Relaxed structures: Y2O3

In Y2O3, a fraction x of the O atoms was replaced by S. Every composition used one cell of 20 atoms with 12 of these sites, and the atoms and the lattice relaxed.

Y2S3 (Pbcn), relaxed in PBEsol:
{"group": "Pbcn", "cell": {"a": 9.806, "b": 6.808, "c": 7.083}, "sites": [["S", "4c", 0, 0.05, 0.25], ["S", "8d", 0.1513, 0.3912, 0.8983], ["Y", "8d", 0.1106, 0.2478, 0.5401]]}
